CdZrO3 (R-3c)

This crystal was derived from CaZrO3 (R-3c) by replacing Ca by Cd.

VASP relaxed the cell in HSE06, with PBE PAW potentials (O, Zr_sv, Cd), a 520 eV cutoff, Gaussian smearing of 0.02 eV, 25% exact exchange screened at 0.2 1/Å, and energies, forces and stresses corrected to twice the k-points along each axis by r2SCAN's change. A copy was also relaxed with r2SCAN (VASP) and the machine-learned potential MACE-MPA-0.

Computing times, on virtual CPUs of a shared Intel Xeon server
Method | k-points | One run
HSE06 (VASP) | 3×3×3 | not given
r2SCAN (VASP) | 5×5×5 | not given
rSCAN (Quantum ESPRESSO) | 5×5×5 | 12 min on 2 CPUs
r2SCANh (VASP) | 3×3×3 | not given
HSE06+BSE (VASP) | 5×5×5 | not given
MACE-MPA-0 | n/a | under 1 s on 1 CPU
One run is the wall time to compute the 10-atom cell from scratch, at fixed geometry with those k-points, plus any analysis of its bands, orbitals and charges, which differs between methods. Semilocal runs correct the energies, forces and stresses of HSE06 (VASP) for a coarse k-mesh, and a single run's time leaves them out. The time of a method with +BSE in its name includes its semilocal bands and screening, but not the run whose gap it borrows.

A machine-learned potential finds that this structure, once disturbed, distorts and gains at least 7 meV per atom. The HSE06 k-mesh is coarse, which can put its gap about 0.05 eV off.

The crystal is trigonal (R-3c). Its primitive cell in extended XYZ format, in Å:
10
Lattice="2.7968 1.6147 4.779 -2.7968 1.6147 4.779 0 -3.2295 4.779" pbc="T T T"
O -0.611 1.615 8.363
O 0.611 -1.615 5.974
O -1.093 -1.336 8.363
O 1.093 1.336 5.974
O 1.704 -0.278 8.363
O -1.704 0.278 5.974
Cd 0 0 3.584
Cd 0 0 10.753
Zr 0 0 0
Zr 0 0 7.169

Zr has 6 O at 2.10 Å; Cd has 3 O at 2.19 Å.

Property | HSE06 | r2SCAN | MACE-MPA-0
Band gap (eV) | 4.06 | 3.03 | n/a
Formation energy (eV/atom) | −2.581 | −2.736 | −2.535
Volume per atom (Å³) | 12.95 | 13.02 | 13.48
Bulk modulus (GPa) | n/a | n/a | 159
Harmonic-mean electron mass (m_e) | n/a | 0.401 | n/a
Harmonic-mean hole mass (m_e) | n/a | 2.24 | n/a

In HSE06 the gap is nearly direct. Excitons were added by the Bethe-Salpeter equation (HSE06+BSE, in VASP), on r2SCAN bands moved rigidly to the gap of HSE06. The equation's k-mesh and limited bands can put its refractive index 5% off, or 10% near the absorption edge. HSE06's gap is often 1 to 3 eV too narrow in a wide-gap crystal, and about 1 eV in a thin film, which puts the excitons too low by as much, and an index up to 15% too high. In HSE06+BSE, the mean refractive index at 589 nm is 2.26.

At 0 K, PBEsol in the program VASP finds it unstable, with imaginary vibration at the zone centre (down to 83i cm⁻¹).